Relaxed structures: BaS2

In BaS2, every Ba atom was replaced by Be or Mg. Each began in the structure of BaS2, and the atoms and the lattice relaxed within its symmetry.

BaS2 (C2/c), relaxed in PBE (our DFT code):
{"group": "C2/c", "cell": {"a": 9.312, "b": 4.808, "c": 9.092, "beta": 117.96}, "sites": [["Ba", "4e", 0, 0.1399, 0.75], ["S", "8f", 0.1607, 0.3564, 0.5207]]}

BaS2 (C2/c), relaxed in r2SCAN+D4 (our DFT code):
{"group": "C2/c", "cell": {"a": 9.321, "b": 4.758, "c": 9.038, "beta": 118.29}, "sites": [["Ba", "4e", 0, 0.1433, 0.75], ["S", "8f", 0.1613, 0.3532, 0.5216]]}

BaS2 (C2/c), relaxed in WC (SIESTA):
{"group": "C2/c", "cell": {"a": 9.099, "b": 4.715, "c": 9.002, "beta": 117.21}, "sites": [["Ba", "4e", 0, 0.1376, 0.75], ["S", "8f", 0.158, 0.3617, 0.5215]]}

MgS2 (R-3m), relaxed in PBE (our DFT code):
{"group": "R-3m", "cell": {"a": 3.983, "c": 13.739}, "sites": [["Mg", "3b", 0, 0, 0.5], ["S", "6c", 0, 0, 0.0767]]}

MgS2 (started in R-3m), relaxed in r2SCAN+D4 (our DFT code):
{"group": "C2/m", "cell": {"a": 6.792, "b": 3.924, "c": 5.094, "beta": 116.41}, "sites": [["Mg", "2a", 0, 0, 0], ["S", "4i", 0.0759, 0.5, 0.7285]]}

MgS2 (started in R-3m), relaxed in WC (SIESTA):
{"group": "C2/m", "cell": {"a": 6.875, "b": 3.971, "c": 5.111, "beta": 116.64}, "sites": [["Mg", "2b", 0, 0.5, 0], ["S", "4i", 0.0772, 0, 0.7318]]}
